Relaxed structures: Rb2SnCl6

Superlattices of Rb2SnCl6 and Cs2SnCl6 were built with (111) interfaces. Each has n planes of Rb and then n of Cs, and n was varied. Each stands free: its atoms and lattice relaxed, so the two kinds of layer share one in-plane lattice. The two pure crystals are given unstrained, in the same structure.

CsRbSnCl6 (F-43m), 1 + 1 superlattice, relaxed in PBEsol (Quantum ESPRESSO):
{"group": "F-43m", "cell": {"a": 10.227}, "sites": [["Cl", "24f", 0, 0, 0.2395], ["Cs", "4d", 0.25, 0.25, 0.75], ["Rb", "4c", 0.25, 0.25, 0.25], ["Sn", "4a", 0, 0, 0]]}
